Relaxed structures: AlBN2

In AlBN2, a fraction x of the Al atoms was replaced by In. Every composition used one cell of 12 atoms with 3 of these sites, and the atoms and the lattice relaxed.

Al2InB3N6 (P31m), unstable to distortion according to a learned potential, relaxed in LDA (GPAW):
{"group": "P31m", "cell": {"a": 5.003, "c": 4.799}, "sites": [["Al", "2b", "1/3", "2/3", 0.9944], ["B", "3c", 0, 0.3399, 0.5166], ["In", "1a", 0, 0, 0.0119], ["N", "1a", 0, 0, 0.4379], ["N", "2b", "1/3", "2/3", 0.392], ["N", "3c", 0, 0.3628, 0.8259]]}

AlIn2B3N6 (P31m), unstable to distortion according to a learned potential, relaxed in LDA (GPAW):
{"group": "P31m", "cell": {"a": 5.102, "c": 4.974}, "sites": [["Al", "1a", 0, 0, 0.987], ["B", "3c", 0, 0.6681, 0.5191], ["In", "2b", "1/3", "2/3", 0.0144], ["N", "1a", 0, 0, 0.3805], ["N", "2b", "1/3", "2/3", 0.4286], ["N", "3c", 0, 0.6919, 0.8131]]}

InBN2 (P3m1), relaxed in LDA (GPAW):
{"group": "P3m1", "cell": {"a": 3.003, "c": 5.145}, "sites": [["B", "1b", "1/3", "2/3", 0.48], ["In", "1a", 0, 0, 0.9891], ["N", "1a", 0, 0, 0.5823], ["N", "1b", "1/3", "2/3", 0.1987]]}
